Relaxed structures: Fe3Co5

The amount of Au in Fe3Co5 was varied, by putting it in place of one Co atom (site 1 of 5) in cells of 32 and 8 atoms. In each cell the atoms and the lattice relaxed.

Fe3Co5 (P3m1), spin-polarized, relaxed in r2SCAN:
{"group": "P3m1", "cell": {"a": 2.486, "c": 16.766}, "sites": [["Co", "1a", 0, 0, 0.4431], ["Co", "1a", 0, 0, 0.6839], ["Co", "1a", 0, 0, 0.9396], ["Co", "1c", "2/3", "1/3", 0.0567], ["Co", "1c", "2/3", "1/3", 0.5657], ["Fe", "1a", 0, 0, 0.1843], ["Fe", "1c", "2/3", "1/3", 0.3148], ["Fe", "1c", "2/3", "1/3", 0.8119]]}

Fe3Co5 (P3m1), spin-polarized, relaxed in HSE06:
{"group": "P3m1", "cell": {"a": 2.531, "c": 17.483}, "sites": [["Co", "1a", 0, 0, 0.4401], ["Co", "1a", 0, 0, 0.6868], ["Co", "1a", 0, 0, 0.9391], ["Co", "1c", "2/3", "1/3", 0.0567], ["Co", "1c", "2/3", "1/3", 0.5678], ["Fe", "1a", 0, 0, 0.1835], ["Fe", "1c", "2/3", "1/3", 0.3115], ["Fe", "1c", "2/3", "1/3", 0.8145]]}

Au substituting for Co (site 1 of 5) in Fe3Co5 (P3m1), 5% Au, spin-polarized, relaxed in r2SCAN:
{"group": "P3m1", "cell": {"a": 5.011, "c": 16.844}, "sites": [["Au", "1a", 0, 0, 0.062], ["Co", "1a", 0, 0, 0.5641], ["Co", "1c", "2/3", "1/3", 0.4441], ["Co", "1c", "2/3", "1/3", 0.6828], ["Co", "1c", "2/3", "1/3", 0.9379], ["Co", "3d", 0.0016, 0.5008, 0.5643], ["Co", "3d", 0.0027, 0.5014, 0.0565], ["Co", "3d", 0.1667, 0.3334, 0.4452], ["Co", "3d", 0.167, 0.3339, 0.682], ["Co", "3d", 0.1687, 0.3374, 0.9343], ["Fe", "1a", 0, 0, 0.3194], ["Fe", "1a", 0, 0, 0.8068], ["Fe", "1c", "2/3", "1/3", 0.1842], ["Fe", "3d", 0.1699, 0.3399, 0.1901], ["Fe", "3d", 0.5006, 0.0012, 0.8094], ["Fe", "3d", 0.5012, 0.0024, 0.3177]]}

Au substituting for Co (site 1 of 5) in Fe3Co5 (P3m1), 5% Au, spin-polarized, relaxed in PBEsol (doubtful):
{"group": "P3m1", "cell": {"a": 4.939, "c": 15.999}, "sites": [["Au", "1a", 0, 0, 0.066], ["Co", "1a", 0, 0, 0.56], ["Co", "1c", "2/3", "1/3", 0.4366], ["Co", "1c", "2/3", "1/3", 0.6827], ["Co", "1c", "2/3", "1/3", 0.9404], ["Co", "3d", 0.0004, 0.5002, 0.5586], ["Co", "3d", 0.0022, 0.5011, 0.0667], ["Co", "3d", 0.1669, 0.3338, 0.6818], ["Co", "3d", 0.167, 0.334, 0.4356], ["Co", "3d", 0.1704, 0.3408, 0.9364], ["Fe", "1a", 0, 0, 0.3129], ["Fe", "1a", 0, 0, 0.8088], ["Fe", "1c", "2/3", "1/3", 0.1946], ["Fe", "3d", 0.1714, 0.3428, 0.1969], ["Fe", "3d", 0.5005, 0.001, 0.3128], ["Fe", "3d", 0.5009, 0.0019, 0.8106]]}

Au substituting for Co (site 1 of 5) in Fe3Co5 (P3m1), 20% Au, spin-polarized, relaxed in r2SCAN:
8
Lattice="2.6362 0 0 -1.3181 2.283 0 0 0 16.4209" pbc="T T T"
Au 1.318 0.761 0.958
Fe 0 0 3.33
Fe 1.318 0.761 5.417
Co 0 0 7.316
Co 1.318 0.761 9.282
Co 0 0 11.188
Fe 1.318 0.761 13.142
Co 0 0 15.049

Au substituting for Co (site 1 of 5) in Fe3Co5 (P3m1), 20% Au, spin-polarized, relaxed in PBEsol:
8
Lattice="2.5655 0 0 -1.2828 2.2218 0 0 0 16.5189" pbc="T T T"
Au 1.283 0.741 0.972
Fe 0 0 3.321
Fe 1.283 0.741 5.405
Co 0 0 7.386
Co 1.283 0.741 9.322
Co 0 0 11.25
Fe 1.283 0.741 13.247
Co 0 0 15.173

Au substituting for Co (site 1 of 5) in Fe3Co5 (P3m1), 20% Au, spin-polarized, relaxed in HSE06:
8
Lattice="2.7154 0 0 -1.3577 2.3516 0 0 0 16.5436" pbc="T T T"
Au 1.358 0.784 0.948
Fe 0 0 3.285
Fe 1.358 0.784 5.429
Co 0 0 7.322
Co 1.358 0.784 9.438
Co 0 0 11.311
Fe 1.358 0.784 13.266
Co 0 0 15.174
